Crystal record: Zr2Ir3Ga2 (R-3m)

Zr2Ir3Ga2 was built from Zr2Ir3In2 (R-3m) by replacing In by Ga.

Our DFT code relaxed the cell in r2SCAN, with our DFT code's soft PAW datasets, plane waves to 500 eV, Gaussian smearing of 0.1 eV. A copy was also relaxed with PBEsol (our DFT code) and the machine-learned potential PET-OMat-S.

Computing times, on virtual CPUs of a shared AMD EPYC server
Method | k-points | One run
r2SCAN (our DFT code) | 10×10×10 | 77 s on 1 CPU
PBEsol (our DFT code) | 10×10×10 | 55 s on 1 CPU
mBEEF (VASP) | 10×10×10 | not given
r2SCAN+rVV10+SOC (our DFT code) | 10×10×10 | 6.2 min on 16 CPUs
PET-OMat-S | n/a | under 1 s on 1 CPU
One run is the wall time to compute the 7-atom cell from scratch, at fixed geometry with those k-points, plus any analysis of its bands, orbitals and charges, which differs between methods.

A machine-learned potential finds that this structure, once disturbed, distorts and gains at least 9 meV per atom. The density of states is a broadened average over interpolated bands, and can be 20% or more from the value at the Fermi level itself.

The crystal is trigonal (R-3m). Its primitive cell in JSON:
{"lattice_angstrom": [[-4.5564, 0.0, 0.0], [2.2782, -3.9459, 0.0], [2.2782, 1.3153, 6.8072]], "species": ["Zr", "Zr", "Ga", "Ga", "Ir", "Ir", "Ir"], "fractional": [[0.7746, 0.3873, 0.1619], [0.2254, 0.6127, 0.8381], [0.2569, 0.1285, 0.3854], [0.7431, 0.8715, 0.6146], [0.0, 0.0, 0.0], [0.5019, 0.2509, 0.7528], [0.4981, 0.7491, 0.2472]]}

Property | Method and value
Formation energy (eV/atom) | r2SCAN gives −0.759, PBEsol gives −0.666, PET-OMat-S gives −0.691
Volume per atom (Å³) | r2SCAN gives 17.48, PBEsol gives 17.22, PET-OMat-S gives 17.82
Density of states at E_F (states/eV per atom) | r2SCAN gives 0.26, PBEsol gives 0.29
Highest phonon at Γ (cm⁻¹) | r2SCAN gives 226, PBEsol gives 228, PET-OMat-S gives 214

It has no band gap in r2SCAN, and the states at the Fermi level are mainly Ir d and Zr d.

At 0 K, r2SCAN finds no imaginary vibration at the zone centre, though PBEsol finds it unstable against strain.